Relaxed structures: HfZrCSb

One point defect at a time was put into HfZrCSb: Sb-on-Hf antisite; Sb interstitial. The perfect cell has 32 atoms. Its lattice was held, and the atoms relaxed.

A neutral Sb-on-Hf antisite in HfZrCSb (P63mc), 32-atom cell, relaxed in r2SCAN (VASP):
{"group": "P3m1", "cell": {"a": 6.877, "c": 13.804}, "sites": [["C", "1b", "1/3", "2/3", 0.0837], ["C", "1b", "1/3", "2/3", 0.5797], ["C", "3d", 0.3334, 0.1667, 0.5806], ["C", "3d", 0.3515, 0.1758, 0.0884], ["Hf", "1c", "2/3", "1/3", 0.4958], ["Hf", "3d", 0.0012, 0.5006, 0.0016], ["Hf", "3d", 0.1663, 0.3327, 0.4967], ["Sb", "1a", 0, 0, 0.011], ["Sb", "1a", 0, 0, 0.3375], ["Sb", "1c", "2/3", "1/3", 0.8409], ["Sb", "3d", 0.0028, 0.5014, 0.3385], ["Sb", "3d", 0.1708, 0.3416, 0.8323], ["Zr", "1a", 0, 0, 0.673], ["Zr", "1c", "2/3", "1/3", 0.1814], ["Zr", "3d", 0.0001, 0.5, 0.6692], ["Zr", "3d", 0.1677, 0.3353, 0.1766]]}

A neutral Sb-on-Hf antisite in HfZrCSb (P63mc), 32-atom cell, relaxed in PBEsol (VASP):
{"group": "P3m1", "cell": {"a": 6.774, "c": 13.858}, "sites": [["C", "1b", "1/3", "2/3", 0.084], ["C", "1b", "1/3", "2/3", 0.5809], ["C", "3d", 0.333, 0.1665, 0.5813], ["C", "3d", 0.3486, 0.1743, 0.0886], ["Hf", "1c", "2/3", "1/3", 0.4967], ["Hf", "3d", 0.001, 0.5005, 0.0012], ["Hf", "3d", 0.1664, 0.3327, 0.4974], ["Sb", "1a", 0, 0, 0.0088], ["Sb", "1a", 0, 0, 0.3373], ["Sb", "1c", "2/3", "1/3", 0.8398], ["Sb", "3d", 0.0022, 0.5011, 0.3383], ["Sb", "3d", 0.17, 0.34, 0.8324], ["Zr", "1a", 0, 0, 0.6733], ["Zr", "1c", "2/3", "1/3", 0.1801], ["Zr", "3d", 0.1678, 0.3357, 0.1759], ["Zr", "3d", 0.5, 0, 0.6694]]}

A neutral Sb interstitial in HfZrCSb (P63mc), 32-atom cell, relaxed in r2SCAN (VASP):
{"group": "P3", "cell": {"a": 6.877, "c": 13.804}, "sites": [["C", "1a", 0, 0, 0.0848], ["C", "1a", 0, 0, 0.57], ["C", "3d", 0.0059, 0.5022, 0.5708], ["C", "3d", 0.0069, 0.5032, 0.0831], ["Hf", "1b", "1/3", "2/3", 0.4872], ["Hf", "1c", "2/3", "1/3", 0.0068], ["Hf", "3d", 0.1652, 0.3324, 0.0008], ["Hf", "3d", 0.3326, 0.1667, 0.4888], ["Sb", "1a", 0, 0, 0.8313], ["Sb", "1b", "1/3", "2/3", 0.8332], ["Sb", "1c", "2/3", "1/3", 0.3318], ["Sb", "3d", 0.1655, 0.8342, 0.3318], ["Sb", "3d", 0.4323, 0.106, 0.8313], ["Zr", "1b", "1/3", "2/3", 0.1739], ["Zr", "1c", "2/3", "1/3", 0.6549], ["Zr", "3d", 0.1663, 0.8331, 0.661], ["Zr", "3d", 0.333, 0.1669, 0.1725]]}

A neutral Sb interstitial in HfZrCSb (P63mc), 32-atom cell, relaxed in PBEsol (VASP):
{"group": "P3", "cell": {"a": 6.774, "c": 13.858}, "sites": [["C", "1a", 0, 0, 0.084], ["C", "1a", 0, 0, 0.5718], ["C", "3d", 0.0052, 0.5016, 0.5722], ["C", "3d", 0.006, 0.5024, 0.0825], ["Hf", "1b", "1/3", "2/3", 0.4884], ["Hf", "1c", "2/3", "1/3", 0.0054], ["Hf", "3d", 0.1663, 0.3326, 0.9995], ["Hf", "3d", 0.3326, 0.1668, 0.4898], ["Sb", "1a", 0, 0, 0.831], ["Sb", "1b", "1/3", "2/3", 0.8329], ["Sb", "1c", "2/3", "1/3", 0.3315], ["Sb", "3d", 0.1656, 0.8339, 0.3315], ["Sb", "3d", 0.4324, 0.1047, 0.8309], ["Zr", "1b", "1/3", "2/3", 0.1727], ["Zr", "1c", "2/3", "1/3", 0.656], ["Zr", "3d", 0.1656, 0.832, 0.6623], ["Zr", "3d", 0.333, 0.1669, 0.1714]]}
